Relaxed structures: Hf4B3C

In Hf4B3C, every Hf atom was replaced by Ti or Zr. Each began in the structure of Hf4B3C, and the atoms and the lattice relaxed within its symmetry.

Hf4B3C (Pm-3m), relaxed in r2SCAN-L (VASP):
{"group": "Pm-3m", "cell": {"a": 4.775}, "sites": [["B", "3d", 0, 0, 0.5], ["C", "1b", 0.5, 0.5, 0.5], ["Hf", "1a", 0, 0, 0], ["Hf", "3c", 0, 0.5, 0.5]]}

Ti4B3C (Pm-3m), relaxed in PBEsol (VASP):
{"group": "Pm-3m", "cell": {"a": 4.435}, "sites": [["B", "3d", 0, 0, 0.5], ["C", "1b", 0.5, 0.5, 0.5], ["Ti", "1a", 0, 0, 0], ["Ti", "3c", 0, 0.5, 0.5]]}

Zr4B3C (Pm-3m), relaxed in PBEsol (VASP) (doubtful: two programs disagree under PBEsol):
{"group": "Pm-3m", "cell": {"a": 4.81}, "sites": [["B", "3d", 0, 0, 0.5], ["C", "1b", 0.5, 0.5, 0.5], ["Zr", "1a", 0, 0, 0], ["Zr", "3c", 0, 0.5, 0.5]]}

Zr4B3C (Pm-3m), relaxed in r2SCAN-L (VASP):
{"group": "Pm-3m", "cell": {"a": 4.853}, "sites": [["B", "3d", 0, 0, 0.5], ["C", "1b", 0.5, 0.5, 0.5], ["Zr", "1a", 0, 0, 0], ["Zr", "3c", 0, 0.5, 0.5]]}

Ti4B3C (Pm-3m), held on the lattice of Hf4B3C, relaxed in r2SCAN (VASP):
{"group": "Pm-3m", "cell": {"a": 4.771}, "sites": [["B", "3d", 0, 0, 0.5], ["C", "1b", 0.5, 0.5, 0.5], ["Ti", "1a", 0, 0, 0], ["Ti", "3c", 0, 0.5, 0.5]]}

Ti4B3C (Pm-3m), held on the lattice of Hf4B3C, relaxed in PBEsol (VASP):
{"group": "Pm-3m", "cell": {"a": 4.739}, "sites": [["B", "3d", 0, 0, 0.5], ["C", "1b", 0.5, 0.5, 0.5], ["Ti", "1a", 0, 0, 0], ["Ti", "3c", 0, 0.5, 0.5]]}
